Relaxed structures: Mg5ZnO6

In Mg5ZnO6, one Zn atom in 4 was replaced by In or Hg. All runs used one cell of 48 atoms, in which the atoms and the lattice relaxed.

Mg5ZnO6 (P-3m1), relaxed in r2SCAN+D3(BJ)-ATM (our DFT code):
{"group": "P-3m1", "cell": {"a": 2.973, "c": 14.549}, "sites": [["Mg", "1a", 0, 0, 0], ["Mg", "2d", "1/3", "2/3", 0.1661], ["Mg", "2d", "1/3", "2/3", 0.6676], ["O", "2c", 0, 0, 0.2492], ["O", "2d", "1/3", "2/3", 0.4138], ["O", "2d", "1/3", "2/3", 0.9169], ["Zn", "1b", 0, 0, 0.5]]}

Mg5ZnO6 (P-3m1), relaxed in HSE06 (VASP):
{"group": "P-3m1", "cell": {"a": 2.98, "c": 14.593}, "sites": [["Mg", "1a", 0, 0, 0], ["Mg", "2d", "1/3", "2/3", 0.1659], ["Mg", "2d", "1/3", "2/3", 0.6681], ["O", "2c", 0, 0, 0.2489], ["O", "2d", "1/3", "2/3", 0.4133], ["O", "2d", "1/3", "2/3", 0.917], ["Zn", "1b", 0, 0, 0.5]]}

In substituting for Zn in Mg5ZnO6 (P-3m1), 1 in 4, spin-polarized, relaxed in r2SCAN (our DFT code):
{"group": "P-3m1", "cell": {"a": 6.005, "c": 14.769}, "sites": [["In", "1b", 0, 0, 0.5], ["Mg", "1a", 0, 0, 0], ["Mg", "2d", "1/3", "2/3", 0.328], ["Mg", "2d", "1/3", "2/3", 0.8367], ["Mg", "3e", 0, 0.5, 0], ["Mg", "6i", 0.1665, 0.333, 0.164], ["Mg", "6i", 0.1684, 0.3367, 0.6722], ["O", "2c", 0, 0, 0.2464], ["O", "2d", "1/3", "2/3", 0.0821], ["O", "2d", "1/3", "2/3", 0.5876], ["O", "6i", 0.0011, 0.5006, 0.7542], ["O", "6i", 0.1666, 0.3332, 0.9181], ["O", "6i", 0.1696, 0.3392, 0.4081], ["Zn", "3f", 0, 0.5, 0.5]]}

In substituting for Zn in Mg5ZnO6 (P-3m1), 1 in 4, spin-polarized, relaxed in PBEsol (our DFT code):
{"group": "P-3m1", "cell": {"a": 6.018, "c": 14.785}, "sites": [["In", "1b", 0, 0, 0.5], ["Mg", "1a", 0, 0, 0], ["Mg", "2d", "1/3", "2/3", 0.3283], ["Mg", "2d", "1/3", "2/3", 0.8365], ["Mg", "3e", 0, 0.5, 0], ["Mg", "6i", 0.1665, 0.333, 0.1642], ["Mg", "6i", 0.1684, 0.3368, 0.6717], ["O", "2c", 0, 0, 0.2467], ["O", "2d", "1/3", "2/3", 0.0822], ["O", "2d", "1/3", "2/3", 0.587], ["O", "6i", 0.0011, 0.5005, 0.7539], ["O", "6i", 0.1666, 0.3332, 0.918], ["O", "6i", 0.1695, 0.3391, 0.4086], ["Zn", "3f", 0, 0.5, 0.5]]}

In substituting for Zn in Mg5ZnO6 (P-3m1), 1 in 4, spin-polarized, relaxed in r2SCAN+D3(BJ)-ATM (our DFT code):
{"group": "P-3m1", "cell": {"a": 5.987, "c": 14.727}, "sites": [["In", "1b", 0, 0, 0.5], ["Mg", "1a", 0, 0, 0], ["Mg", "2d", "1/3", "2/3", 0.3278], ["Mg", "2d", "1/3", "2/3", 0.8367], ["Mg", "3e", 0, 0.5, 0], ["Mg", "6i", 0.1665, 0.333, 0.1639], ["Mg", "6i", 0.1684, 0.3367, 0.6722], ["O", "2c", 0, 0, 0.2463], ["O", "2d", "1/3", "2/3", 0.0821], ["O", "2d", "1/3", "2/3", 0.5877], ["O", "6i", 0.0011, 0.5006, 0.7544], ["O", "6i", 0.1666, 0.3332, 0.9182], ["O", "6i", 0.1697, 0.3394, 0.4079], ["Zn", "3f", 0, 0.5, 0.5]]}

In substituting for Zn in Mg5ZnO6 (P-3m1), 1 in 4, spin-polarized, relaxed in HSE06 (VASP):
{"group": "P-3m1", "cell": {"a": 6.001, "c": 14.762}, "sites": [["In", "1b", 0, 0, 0.5], ["Mg", "1a", 0, 0, 0], ["Mg", "2d", "1/3", "2/3", 0.3276], ["Mg", "2d", "1/3", "2/3", 0.8368], ["Mg", "3e", 0, 0.5, 0], ["Mg", "6i", 0.1665, 0.333, 0.1638], ["Mg", "6i", 0.1683, 0.3367, 0.6725], ["O", "2c", 0, 0, 0.2461], ["O", "2d", "1/3", "2/3", 0.082], ["O", "2d", "1/3", "2/3", 0.588], ["O", "6i", 0.0011, 0.5006, 0.7545], ["O", "6i", 0.1666, 0.3332, 0.9182], ["O", "6i", 0.1694, 0.3389, 0.4079], ["Zn", "3f", 0, 0.5, 0.5]]}

Hg substituting for Zn in Mg5ZnO6 (P-3m1), 1 in 4, relaxed in r2SCAN (our DFT code):
{"group": "P-3m1", "cell": {"a": 6.002, "c": 14.745}, "sites": [["Hg", "1b", 0, 0, 0.5], ["Mg", "1a", 0, 0, 0], ["Mg", "2d", "1/3", "2/3", 0.3261], ["Mg", "2d", "1/3", "2/3", 0.8361], ["Mg", "3e", 0, 0.5, 0], ["Mg", "6i", 0.1663, 0.3327, 0.1642], ["Mg", "6i", 0.1674, 0.3348, 0.6709], ["O", "2c", 0, 0, 0.2473], ["O", "2d", "1/3", "2/3", 0.0823], ["O", "2d", "1/3", "2/3", 0.5851], ["O", "6i", 0.0025, 0.5013, 0.7543], ["O", "6i", 0.1665, 0.3329, 0.918], ["O", "6i", 0.1755, 0.3509, 0.4059], ["Zn", "3f", 0, 0.5, 0.5]]}

Hg substituting for Zn in Mg5ZnO6 (P-3m1), 1 in 4, relaxed in PBEsol (our DFT code):
{"group": "P-3m1", "cell": {"a": 6.014, "c": 14.758}, "sites": [["Hg", "1b", 0, 0, 0.5], ["Mg", "1a", 0, 0, 0], ["Mg", "2d", "1/3", "2/3", 0.3263], ["Mg", "2d", "1/3", "2/3", 0.8359], ["Mg", "3e", 0, 0.5, 0], ["Mg", "6i", 0.1663, 0.3326, 0.1644], ["Mg", "6i", 0.1674, 0.3347, 0.6703], ["O", "2c", 0, 0, 0.2477], ["O", "2d", "1/3", "2/3", 0.0824], ["O", "2d", "1/3", "2/3", 0.5849], ["O", "6i", 0.0025, 0.5013, 0.7539], ["O", "6i", 0.1665, 0.3329, 0.9179], ["O", "6i", 0.1756, 0.3513, 0.4064], ["Zn", "3f", 0, 0.5, 0.5]]}

Hg substituting for Zn in Mg5ZnO6 (P-3m1), 1 in 4, relaxed in r2SCAN+D3(BJ)-ATM (our DFT code):
{"group": "P-3m1", "cell": {"a": 5.984, "c": 14.702}, "sites": [["Hg", "1b", 0, 0, 0.5], ["Mg", "1a", 0, 0, 0], ["Mg", "2d", "1/3", "2/3", 0.326], ["Mg", "2d", "1/3", "2/3", 0.8362], ["Mg", "3e", 0, 0.5, 0], ["Mg", "6i", 0.1663, 0.3326, 0.1641], ["Mg", "6i", 0.1674, 0.3348, 0.671], ["O", "2c", 0, 0, 0.2473], ["O", "2d", "1/3", "2/3", 0.0822], ["O", "2d", "1/3", "2/3", 0.5853], ["O", "6i", 0.0026, 0.5013, 0.7543], ["O", "6i", 0.1665, 0.3329, 0.918], ["O", "6i", 0.1755, 0.351, 0.4058], ["Zn", "3f", 0, 0.5, 0.5]]}

Hg substituting for Zn in Mg5ZnO6 (P-3m1), 1 in 4, relaxed in HSE06 (VASP):
{"group": "P-3m1", "cell": {"a": 5.998, "c": 14.74}, "sites": [["Hg", "1b", 0, 0, 0.5], ["Mg", "1a", 0, 0, 0], ["Mg", "2d", "1/3", "2/3", 0.326], ["Mg", "2d", "1/3", "2/3", 0.8363], ["Mg", "3e", 0, 0.5, 0], ["Mg", "6i", 0.1663, 0.3327, 0.164], ["Mg", "6i", 0.1674, 0.3348, 0.6714], ["O", "2c", 0, 0, 0.247], ["O", "2d", "1/3", "2/3", 0.0822], ["O", "2d", "1/3", "2/3", 0.5856], ["O", "6i", 0.0025, 0.5013, 0.7545], ["O", "6i", 0.1665, 0.3329, 0.9181], ["O", "6i", 0.175, 0.3501, 0.4056], ["Zn", "3f", 0, 0.5, 0.5]]}
